Relaxed structures: InCu3O2

In InCu3O2, one In atom in 4 was replaced by Zn, Cd or Hg. All runs used one cell of 24 atoms, in which the atoms and the lattice relaxed.

Zn substituting for In in InCu3O2 (R-3m), 1 in 4, relaxed in PBEsol (VASP):
{"group": "R-3m", "cell": {"a": 11.439, "c": 9.401}, "sites": [["Cu", "18f", 0, 0.2461, 0], ["Cu", "18h", 0.084, 0.1679, 0.6994], ["In", "9e", 0, 0.5, 0], ["O", "6c", 0, 0, 0.211], ["O", "18h", 0.0083, 0.5041, 0.2607], ["Zn", "3a", 0, 0, 0]]}
